Relaxed structures: Sc3CuAl2

In Sc3CuAl2, a fraction x of the Cu atoms was replaced by Au. Every composition used one cell of 12 atoms with 2 of these sites, and the atoms and the lattice relaxed.

Sc3CuAl2 (P4/mmm), relaxed in r2SCAN (our DFT code):
{"group": "P4/mmm", "cell": {"a": 3.213, "c": 10.801}, "sites": [["Al", "2h", 0.5, 0.5, 0.1755], ["Cu", "1d", 0.5, 0.5, 0.5], ["Sc", "1a", 0, 0, 0], ["Sc", "2g", 0, 0, 0.3499]]}

Sc3CuAl2 (P4/mmm), relaxed in PBEsol (our DFT code):
{"group": "P4/mmm", "cell": {"a": 3.186, "c": 10.732}, "sites": [["Al", "2h", 0.5, 0.5, 0.1755], ["Cu", "1d", 0.5, 0.5, 0.5], ["Sc", "1a", 0, 0, 0], ["Sc", "2g", 0, 0, 0.35]]}

Sc3CuAl2 (P4/mmm), relaxed in r2SCAN-L (VASP):
{"group": "P4/mmm", "cell": {"a": 3.209, "c": 10.727}, "sites": [["Al", "2h", 0.5, 0.5, 0.175], ["Cu", "1d", 0.5, 0.5, 0.5], ["Sc", "1a", 0, 0, 0], ["Sc", "2g", 0, 0, 0.3482]]}

Sc3CuAl2 (P4/mmm), relaxed in r2SCAN+SOC (our DFT code):
{"group": "P4/mmm", "cell": {"a": 3.213, "c": 10.802}, "sites": [["Al", "2h", 0.5, 0.5, 0.1755], ["Cu", "1d", 0.5, 0.5, 0.5], ["Sc", "1a", 0, 0, 0], ["Sc", "2g", 0, 0, 0.35]]}

Sc3CuAl2 (P4/mmm), relaxed in HSE06 (our DFT code):
{"group": "P4/mmm", "cell": {"a": 3.229, "c": 10.785}, "sites": [["Al", "2h", 0.5, 0.5, 0.1746], ["Cu", "1d", 0.5, 0.5, 0.5], ["Sc", "1a", 0, 0, 0], ["Sc", "2g", 0, 0, 0.3482]]}

Sc3CuAl2 (P4/mmm), relaxed in HSE12s (our DFT code):
{"group": "P4/mmm", "cell": {"a": 3.238, "c": 10.783}, "sites": [["Al", "2h", 0.5, 0.5, 0.1744], ["Cu", "1d", 0.5, 0.5, 0.5], ["Sc", "1a", 0, 0, 0], ["Sc", "2g", 0, 0, 0.3476]]}

Sc6CuAuAl4 (I4/mmm), relaxed in PBEsol (our DFT code):
{"group": "I4/mmm", "cell": {"a": 4.733, "c": 19.834}, "sites": [["Al", "4e", 0, 0, 0.165], ["Al", "4e", 0, 0, 0.3335], ["Au", "2b", 0, 0, 0.5], ["Cu", "2a", 0, 0, 0], ["Sc", "4d", 0, 0.5, 0.25], ["Sc", "8g", 0, 0.5, 0.0799]]}

Sc6CuAuAl4 (I4/mmm), relaxed in r2SCAN-L (VASP):
{"group": "I4/mmm", "cell": {"a": 4.753, "c": 19.987}, "sites": [["Al", "4e", 0, 0, 0.1655], ["Al", "4e", 0, 0, 0.3329], ["Au", "2b", 0, 0, 0.5], ["Cu", "2a", 0, 0, 0], ["Sc", "4d", 0, 0.5, 0.25], ["Sc", "8g", 0, 0.5, 0.0809]]}

Sc6CuAuAl4 (I4/mmm), relaxed in r2SCAN+SOC (our DFT code):
{"group": "I4/mmm", "cell": {"a": 4.774, "c": 19.93}, "sites": [["Al", "4e", 0, 0, 0.1651], ["Al", "4e", 0, 0, 0.3333], ["Au", "2b", 0, 0, 0.5], ["Cu", "2a", 0, 0, 0], ["Sc", "4d", 0, 0.5, 0.25], ["Sc", "8g", 0, 0.5, 0.0796]]}

Sc6CuAuAl4 (I4/mmm), relaxed in HSE06 (our DFT code):
{"group": "I4/mmm", "cell": {"a": 4.796, "c": 19.869}, "sites": [["Al", "4e", 0, 0, 0.1656], ["Al", "4e", 0, 0, 0.333], ["Au", "2b", 0, 0, 0.5], ["Cu", "2a", 0, 0, 0], ["Sc", "4d", 0, 0.5, 0.25], ["Sc", "8g", 0, 0.5, 0.0801]]}

Sc6CuAuAl4 (I4/mmm), relaxed in HSE12s (our DFT code):
{"group": "I4/mmm", "cell": {"a": 4.802, "c": 19.907}, "sites": [["Al", "4e", 0, 0, 0.1657], ["Al", "4e", 0, 0, 0.3329], ["Au", "2b", 0, 0, 0.5], ["Cu", "2a", 0, 0, 0], ["Sc", "4d", 0, 0.5, 0.25], ["Sc", "8g", 0, 0.5, 0.0803]]}

Sc3AuAl2 (P4/mmm), relaxed in PBEsol (our DFT code):
{"group": "P4/mmm", "cell": {"a": 3.4, "c": 9.793}, "sites": [["Al", "2h", 0.5, 0.5, 0.1651], ["Au", "1d", 0.5, 0.5, 0.5], ["Sc", "1a", 0, 0, 0], ["Sc", "2g", 0, 0, 0.3353]]}

Sc3AuAl2 (P4/mmm), relaxed in r2SCAN+SOC (our DFT code):
{"group": "P4/mmm", "cell": {"a": 3.427, "c": 9.852}, "sites": [["Al", "2h", 0.5, 0.5, 0.1649], ["Au", "1d", 0.5, 0.5, 0.5], ["Sc", "1a", 0, 0, 0], ["Sc", "2g", 0, 0, 0.336]]}

Sc3AuAl2 (P4/mmm), relaxed in HSE06 (our DFT code):
{"group": "P4/mmm", "cell": {"a": 3.432, "c": 9.88}, "sites": [["Al", "2h", 0.5, 0.5, 0.1643], ["Au", "1d", 0.5, 0.5, 0.5], ["Sc", "1a", 0, 0, 0], ["Sc", "2g", 0, 0, 0.3347]]}
